Relaxed structures: VNi

A uniaxial stress strained VNi along [010]. Positive strain is tensile. Indices refer to the conventional cell of the ordered crystal (P21/m). On the hexagonal axes of the simpler crystal in which V and Ni aren't told apart, [010] is of the type <0001>. The atoms and the rest of the lattice relaxed, so that the only stress is the imposed one.

VNi (P21/m), relaxed in PBEsol (our DFT code):
{"group": "P2_1/m", "cell": {"a": 2.473, "b": 4.123, "c": 4.509, "beta": 92.9}, "sites": [["Ni", "2e", 0.4863, 0.75, 0.1635], ["V", "2e", 0.0627, 0.25, 0.3249]]}

VNi (P21/m), relaxed in LDA (VASP):
{"group": "P2_1/m", "cell": {"a": 2.448, "b": 4.079, "c": 4.472, "beta": 92.84}, "sites": [["Ni", "2e", 0.4857, 0.75, 0.1631], ["V", "2e", 0.0618, 0.25, 0.3252]]}

VNi (P21/m), relaxed in r2SCAN+rVV10 (our DFT code):
{"group": "P2_1/m", "cell": {"a": 2.472, "b": 4.136, "c": 4.522, "beta": 93.22}, "sites": [["Ni", "2e", 0.4837, 0.75, 0.1631], ["V", "2e", 0.0723, 0.25, 0.3246]]}

VNi (P21/m), relaxed in OFR2 (VASP):
{"group": "P2_1/m", "cell": {"a": 2.476, "b": 4.134, "c": 4.515, "beta": 93.16}, "sites": [["Ni", "2e", 0.4846, 0.75, 0.1634], ["V", "2e", 0.0705, 0.25, 0.325]]}

VNi (P21/m), relaxed in HSE06 (our DFT code):
{"group": "P2_1/m", "cell": {"a": 2.446, "b": 4.134, "c": 4.564, "beta": 92.78}, "sites": [["Ni", "2e", 0.4831, 0.75, 0.1631], ["V", "2e", 0.0824, 0.25, 0.3228]]}

VNi (P21/m), relaxed in HSE12s (our DFT code):
{"group": "P2_1/m", "cell": {"a": 2.437, "b": 4.114, "c": 4.563, "beta": 92.53}, "sites": [["Ni", "2e", 0.477, 0.75, 0.1631], ["V", "2e", 0.0909, 0.25, 0.3233]]}

VNi (P21/m), -1.6% uniaxial strain along [010], relaxed in r2SCAN (our DFT code):
{"group": "P2_1/m", "cell": {"a": 2.485, "b": 4.081, "c": 4.565, "beta": 93.3}, "sites": [["Ni", "2e", 0.4846, 0.75, 0.1621], ["V", "2e", 0.0729, 0.25, 0.3254]]}

VNi (P21/m), -1.6% uniaxial strain along [010], relaxed in PBEsol (our DFT code):
{"group": "P2_1/m", "cell": {"a": 2.48, "b": 4.057, "c": 4.538, "beta": 92.97}, "sites": [["Ni", "2e", 0.4876, 0.75, 0.1626], ["V", "2e", 0.0624, 0.25, 0.3256]]}

VNi (P21/m), -1.6% uniaxial strain along [010], relaxed in r2SCAN+rVV10 (our DFT code):
{"group": "P2_1/m", "cell": {"a": 2.478, "b": 4.07, "c": 4.551, "beta": 93.3}, "sites": [["Ni", "2e", 0.4845, 0.75, 0.162], ["V", "2e", 0.072, 0.25, 0.3255]]}

VNi (P21/m), -1.6% uniaxial strain along [010], relaxed in OFR2 (VASP):
{"group": "P2_1/m", "cell": {"a": 2.482, "b": 4.068, "c": 4.545, "beta": 93.25}, "sites": [["Ni", "2e", 0.4858, 0.75, 0.1623], ["V", "2e", 0.0704, 0.25, 0.3258]]}

VNi (P21/m), -1.6% uniaxial strain along [010], relaxed in HSE06 (our DFT code):
{"group": "P2_1/m", "cell": {"a": 2.453, "b": 4.068, "c": 4.594, "beta": 92.78}, "sites": [["Ni", "2e", 0.4826, 0.75, 0.1625], ["V", "2e", 0.0813, 0.25, 0.3234]]}

VNi (P21/m), -1.6% uniaxial strain along [010], relaxed in HSE12s (our DFT code):
{"group": "P2_1/m", "cell": {"a": 2.444, "b": 4.048, "c": 4.599, "beta": 92.51}, "sites": [["Ni", "2e", 0.4771, 0.75, 0.1622], ["V", "2e", 0.0891, 0.25, 0.3242]]}

VNi (P21/m), -1.6% uniaxial strain along [010], relaxed in LDA (CP2K):
{"group": "P2_1/m", "cell": {"a": 2.451, "b": 4.007, "c": 4.504, "beta": 93.17}, "sites": [["Ni", "2e", 0.4872, 0.75, 0.1613], ["V", "2e", 0.0677, 0.25, 0.3264]]}

VNi (P21/m), -0.8% uniaxial strain along [010], relaxed in r2SCAN (our DFT code):
{"group": "P2_1/m", "cell": {"a": 2.482, "b": 4.115, "c": 4.549, "beta": 93.26}, "sites": [["Ni", "2e", 0.4842, 0.75, 0.1627], ["V", "2e", 0.0729, 0.25, 0.325]]}

VNi (P21/m), -0.8% uniaxial strain along [010], relaxed in PBEsol (our DFT code):
{"group": "P2_1/m", "cell": {"a": 2.477, "b": 4.09, "c": 4.523, "beta": 92.94}, "sites": [["Ni", "2e", 0.4869, 0.75, 0.163], ["V", "2e", 0.0626, 0.25, 0.3253]]}

VNi (P21/m), -0.8% uniaxial strain along [010], relaxed in r2SCAN+rVV10 (our DFT code):
{"group": "P2_1/m", "cell": {"a": 2.475, "b": 4.103, "c": 4.536, "beta": 93.26}, "sites": [["Ni", "2e", 0.4841, 0.75, 0.1626], ["V", "2e", 0.0722, 0.25, 0.325]]}

VNi (P21/m), -0.8% uniaxial strain along [010], relaxed in OFR2 (VASP):
{"group": "P2_1/m", "cell": {"a": 2.479, "b": 4.101, "c": 4.529, "beta": 93.2}, "sites": [["Ni", "2e", 0.4851, 0.75, 0.1628], ["V", "2e", 0.0704, 0.25, 0.3254]]}

VNi (P21/m), -0.8% uniaxial strain along [010], relaxed in HSE06 (our DFT code):
{"group": "P2_1/m", "cell": {"a": 2.449, "b": 4.101, "c": 4.578, "beta": 92.77}, "sites": [["Ni", "2e", 0.4829, 0.75, 0.1628], ["V", "2e", 0.0818, 0.25, 0.3231]]}

VNi (P21/m), -0.8% uniaxial strain along [010], relaxed in HSE12s (our DFT code):
{"group": "P2_1/m", "cell": {"a": 2.441, "b": 4.081, "c": 4.58, "beta": 92.51}, "sites": [["Ni", "2e", 0.4771, 0.75, 0.1627], ["V", "2e", 0.09, 0.25, 0.3237]]}

VNi (P21/m), -0.8% uniaxial strain along [010], relaxed in LDA (CP2K):
{"group": "P2_1/m", "cell": {"a": 2.448, "b": 4.039, "c": 4.489, "beta": 93.12}, "sites": [["Ni", "2e", 0.4865, 0.75, 0.1617], ["V", "2e", 0.0678, 0.25, 0.3261]]}

VNi (P21/m), +0.8% uniaxial strain along [010], relaxed in r2SCAN (our DFT code):
{"group": "P2_1/m", "cell": {"a": 2.477, "b": 4.181, "c": 4.521, "beta": 93.19}, "sites": [["Ni", "2e", 0.4835, 0.75, 0.1638], ["V", "2e", 0.0731, 0.25, 0.324]]}

VNi (P21/m), +0.8% uniaxial strain along [010], relaxed in PBEsol (our DFT code):
{"group": "P2_1/m", "cell": {"a": 2.47, "b": 4.156, "c": 4.496, "beta": 92.87}, "sites": [["Ni", "2e", 0.4858, 0.75, 0.164], ["V", "2e", 0.0628, 0.25, 0.3245]]}

VNi (P21/m), +0.8% uniaxial strain along [010], relaxed in r2SCAN+rVV10 (our DFT code):
{"group": "P2_1/m", "cell": {"a": 2.47, "b": 4.169, "c": 4.508, "beta": 93.19}, "sites": [["Ni", "2e", 0.4834, 0.75, 0.1637], ["V", "2e", 0.0724, 0.25, 0.3241]]}

VNi (P21/m), +0.8% uniaxial strain along [010], relaxed in OFR2 (VASP):
{"group": "P2_1/m", "cell": {"a": 2.473, "b": 4.167, "c": 4.501, "beta": 93.13}, "sites": [["Ni", "2e", 0.4841, 0.75, 0.164], ["V", "2e", 0.0706, 0.25, 0.3245]]}

VNi (P21/m), +0.8% uniaxial strain along [010], relaxed in HSE06 (our DFT code):
{"group": "P2_1/m", "cell": {"a": 2.443, "b": 4.167, "c": 4.55, "beta": 92.79}, "sites": [["Ni", "2e", 0.4831, 0.75, 0.1635], ["V", "2e", 0.0831, 0.25, 0.3224]]}

VNi (P21/m), +0.8% uniaxial strain along [010], relaxed in HSE12s (our DFT code):
{"group": "P2_1/m", "cell": {"a": 2.433, "b": 4.146, "c": 4.546, "beta": 92.54}, "sites": [["Ni", "2e", 0.4774, 0.75, 0.1637], ["V", "2e", 0.0919, 0.25, 0.3227]]}

VNi (P21/m), +0.8% uniaxial strain along [010], relaxed in LDA (CP2K):
{"group": "P2_1/m", "cell": {"a": 2.441, "b": 4.104, "c": 4.46, "beta": 93.06}, "sites": [["Ni", "2e", 0.4853, 0.75, 0.1627], ["V", "2e", 0.0683, 0.25, 0.3253]]}

VNi (P21/m), +1.6% uniaxial strain along [010], relaxed in r2SCAN (our DFT code):
{"group": "P2_1/m", "cell": {"a": 2.474, "b": 4.214, "c": 4.508, "beta": 93.17}, "sites": [["Ni", "2e", 0.4832, 0.75, 0.1645], ["V", "2e", 0.0732, 0.25, 0.3235]]}

VNi (P21/m), +1.6% uniaxial strain along [010], relaxed in PBEsol (our DFT code):
{"group": "P2_1/m", "cell": {"a": 2.467, "b": 4.189, "c": 4.484, "beta": 92.83}, "sites": [["Ni", "2e", 0.4853, 0.75, 0.1645], ["V", "2e", 0.0628, 0.25, 0.3242]]}

VNi (P21/m), +1.6% uniaxial strain along [010], relaxed in LDA (VASP):
{"group": "P2_1/m", "cell": {"a": 2.442, "b": 4.144, "c": 4.445, "beta": 92.81}, "sites": [["Ni", "2e", 0.4844, 0.75, 0.1642], ["V", "2e", 0.0625, 0.25, 0.3245]]}

VNi (P21/m), +1.6% uniaxial strain along [010], relaxed in r2SCAN+rVV10 (our DFT code):
{"group": "P2_1/m", "cell": {"a": 2.467, "b": 4.202, "c": 4.495, "beta": 93.16}, "sites": [["Ni", "2e", 0.4832, 0.75, 0.1643], ["V", "2e", 0.0725, 0.25, 0.3237]]}

VNi (P21/m), +1.6% uniaxial strain along [010], relaxed in OFR2 (VASP):
{"group": "P2_1/m", "cell": {"a": 2.471, "b": 4.2, "c": 4.488, "beta": 93.09}, "sites": [["Ni", "2e", 0.484, 0.75, 0.1645], ["V", "2e", 0.0707, 0.25, 0.324]]}

VNi (P21/m), +1.6% uniaxial strain along [010], relaxed in HSE06 (our DFT code):
{"group": "P2_1/m", "cell": {"a": 2.44, "b": 4.2, "c": 4.537, "beta": 92.83}, "sites": [["Ni", "2e", 0.483, 0.75, 0.1641], ["V", "2e", 0.084, 0.25, 0.3219]]}

VNi (P21/m), +1.6% uniaxial strain along [010], relaxed in HSE12s (our DFT code):
{"group": "P2_1/m", "cell": {"a": 2.431, "b": 4.179, "c": 4.531, "beta": 92.61}, "sites": [["Ni", "2e", 0.4773, 0.75, 0.1643], ["V", "2e", 0.0933, 0.25, 0.3222]]}

VNi (P21/m), +1.6% uniaxial strain along [010], other dimensions held, relaxed in r2SCAN (our DFT code):
{"group": "P2_1/m", "cell": {"a": 2.479, "b": 4.214, "c": 4.534, "beta": 93.23}, "sites": [["Ni", "2e", 0.4835, 0.75, 0.1641], ["V", "2e", 0.0743, 0.25, 0.3237]]}

VNi (P21/m), +1.6% uniaxial strain along [010], other dimensions held, relaxed in PBEsol (our DFT code):
{"group": "P2_1/m", "cell": {"a": 2.473, "b": 4.189, "c": 4.509, "beta": 92.9}, "sites": [["Ni", "2e", 0.4855, 0.75, 0.1642], ["V", "2e", 0.064, 0.25, 0.3243]]}

VNi (P21/m), +1.6% uniaxial strain along [010], other dimensions held, relaxed in r2SCAN+rVV10 (our DFT code):
{"group": "P2_1/m", "cell": {"a": 2.472, "b": 4.202, "c": 4.522, "beta": 93.22}, "sites": [["Ni", "2e", 0.4835, 0.75, 0.1639], ["V", "2e", 0.0735, 0.25, 0.3238]]}

VNi (P21/m), +1.6% uniaxial strain along [010], other dimensions held, relaxed in OFR2 (VASP):
{"group": "P2_1/m", "cell": {"a": 2.476, "b": 4.2, "c": 4.515, "beta": 93.17}, "sites": [["Ni", "2e", 0.4842, 0.75, 0.1641], ["V", "2e", 0.0722, 0.25, 0.3242]]}

VNi (P21/m), +1.6% uniaxial strain along [010], other dimensions held, relaxed in HSE06 (our DFT code):
{"group": "P2_1/m", "cell": {"a": 2.446, "b": 4.2, "c": 4.564, "beta": 92.81}, "sites": [["Ni", "2e", 0.4829, 0.75, 0.1638], ["V", "2e", 0.0849, 0.25, 0.322]]}

VNi (P21/m), +1.6% uniaxial strain along [010], other dimensions held, relaxed in HSE12s (our DFT code):
{"group": "P2_1/m", "cell": {"a": 2.437, "b": 4.179, "c": 4.563, "beta": 92.53}, "sites": [["Ni", "2e", 0.4764, 0.75, 0.1639], ["V", "2e", 0.0943, 0.25, 0.3226]]}

VNi (P21/m), +1.6% uniaxial strain along [010], other dimensions held, relaxed in LDA (CP2K):
{"group": "P2_1/m", "cell": {"a": 2.444, "b": 4.137, "c": 4.474, "beta": 93.09}, "sites": [["Ni", "2e", 0.4852, 0.75, 0.1629], ["V", "2e", 0.0697, 0.25, 0.325]]}
